Relaxed structures: InGaP2

One point defect at a time was put into InGaP2: P vacancy (site 6 of 6); P-on-Ga antisite (site 1 of 3); Ga vacancy (site 2 of 3). The perfect cell has 36 atoms. Its lattice was held, and the atoms relaxed.

A neutral P vacancy (site 6 of 6) in InGaP2 (P3m1), 36-atom cell, spin-polarized, relaxed in PBE (VASP):
{"group": "P31m", "cell": {"a": 7.019, "c": 19.924}, "sites": [["Ga", "1a", 0, 0, 0.668], ["Ga", "2b", "1/3", "2/3", 0.6674], ["Ga", "3c", 0, 0.3335, 0.5088], ["Ga", "3c", 0, 0.6675, 0.8266], ["In", "1a", 0, 0, 0.1655], ["In", "2b", "1/3", "2/3", 0.1598], ["In", "3c", 0, 0.2833, 0.9964], ["In", "3c", 0, 0.668, 0.3401], ["P", "1a", 0, 0, 0.5466], ["P", "2b", "1/3", "2/3", 0.0327], ["P", "2b", "1/3", "2/3", 0.5464], ["P", "3c", 0, 0.33, 0.8643], ["P", "3c", 0, 0.334, 0.3883], ["P", "3c", 0, 0.6641, 0.2101], ["P", "3c", 0, 0.6654, 0.7053]]}

A neutral P-on-Ga antisite (site 1 of 3) in InGaP2 (P3m1), 36-atom cell, spin-polarized, relaxed in PBE (VASP):
{"group": "P31m", "cell": {"a": 7.019, "c": 19.924}, "sites": [["Ga", "2b", "1/3", "2/3", 0.8213], ["Ga", "3c", 0, 0.3345, 0.6683], ["Ga", "3c", 0, 0.6658, 0.5104], ["In", "1a", 0, 0, 0.3433], ["In", "2b", "1/3", "2/3", 0.3423], ["In", "3c", 0, 0.3327, 0.1654], ["In", "3c", 0, 0.6664, 0.9878], ["P", "1a", 0, 0, 0.2142], ["P", "1a", 0, 0, 0.7104], ["P", "1a", 0, 0, 0.8268], ["P", "2b", "1/3", "2/3", 0.2134], ["P", "2b", "1/3", "2/3", 0.7027], ["P", "3c", 0, 0.3308, 0.5482], ["P", "3c", 0, 0.333, 0.0362], ["P", "3c", 0, 0.6526, 0.8582], ["P", "3c", 0, 0.6657, 0.3908]]}

A neutral Ga vacancy (site 2 of 3) in InGaP2 (P3m1), 36-atom cell, spin-polarized, relaxed in PBE (VASP):
{"group": "P31m", "cell": {"a": 7.019, "c": 19.924}, "sites": [["Ga", "2b", "1/3", "2/3", 0.6664], ["Ga", "3c", 0, 0.3269, 0.5135], ["Ga", "3c", 0, 0.6689, 0.8193], ["In", "1a", 0, 0, 0.1665], ["In", "2b", "1/3", "2/3", 0.1659], ["In", "3c", 0, 0.333, 0.9879], ["In", "3c", 0, 0.6661, 0.3443], ["P", "1a", 0, 0, 0.0374], ["P", "1a", 0, 0, 0.5553], ["P", "2b", "1/3", "2/3", 0.0369], ["P", "2b", "1/3", "2/3", 0.5464], ["P", "3c", 0, 0.3315, 0.3923], ["P", "3c", 0, 0.3328, 0.8584], ["P", "3c", 0, 0.6584, 0.7005], ["P", "3c", 0, 0.6661, 0.2148]]}
